Crystal record: Mg3Pb4S3Se4 (R3m)

The starting structure is that of PbSe (Fm-3m), with 3/7 of the Pb replaced by Mg and 3/7 of the Se replaced by S in one ordered arrangement.

Our DFT code relaxed the cell in HSE06, with our DFT code's soft PAW datasets, plane waves to 420 eV, Gaussian smearing of 0.02 eV. A copy was also relaxed with r2SCAN (our DFT code), the machine-learned potential MACE-MPA-0 and AM05 (VASP).

Computing times, on virtual CPUs of a shared AMD EPYC server
Method | k-points | One run
HSE06 (our DFT code) | 7×7×7 | 1.8 min on 16 CPUs
HSE06 (VASP) | 3×3×3 | not given
r2SCAN (our DFT code) | 7×7×7 | 2.1 min on 2 CPUs
AM05 (VASP) | 7×7×7 | not given
OFR2 (VASP) | 7×7×7 | not given
rSCAN (VASP) | 7×7×7 | not given
MACE-MPA-0 | n/a | under 1 s on 1 CPU
One run is the wall time to compute the 14-atom cell from scratch, at fixed geometry with those k-points, plus any analysis of its bands, orbitals and charges, which differs between methods. Semilocal runs correct the energies, forces and stresses of HSE06 (VASP) for a coarse k-mesh, and a single run's time leaves them out.

The formation energy's elemental references include the S8 molecule.

Property | HSE06 | r2SCAN | MACE-MPA-0 | AM05
Formation energy (eV/atom) | −0.913 | −1.000 | −0.834 | −0.805
Bulk modulus (GPa) | n/a | n/a | 53 | n/a

The hybrid DD-RSH-CAM in our DFT code has no result, as it needs a permittivity, and no sound one was reached.

At 0 K, MACE-MPA-0 finds no imaginary vibration in a supercell of 56 atoms.

data_Mg3Pb4S3Se4
_symmetry_space_group_name_H-M 'R3m'
_symmetry_Int_Tables_number 160
_cell_length_a 4.053
_cell_length_b 4.053
_cell_length_c 71.406
_cell_angle_alpha 90
_cell_angle_beta 90
_cell_angle_gamma 120
loop_
_atom_site_label
_atom_site_fract_x
_atom_site_fract_y
_atom_site_fract_z
Mg1 0 0 0.9986
Mg2 0 0 0.8519
Mg3 0 0 0.1452
S1 0 0 0.647
S2 0 0 0.4995
S3 0 0 0.7937
Se1 0 0 0.9276
Se2 0 0 0.2068
Se3 0 0 0.0744
Se4 0 0 0.3536
Pb1 0 0 0.2871
Pb2 0 0 0.5669
Pb3 0 0 0.434
Pb4 0 0 0.7137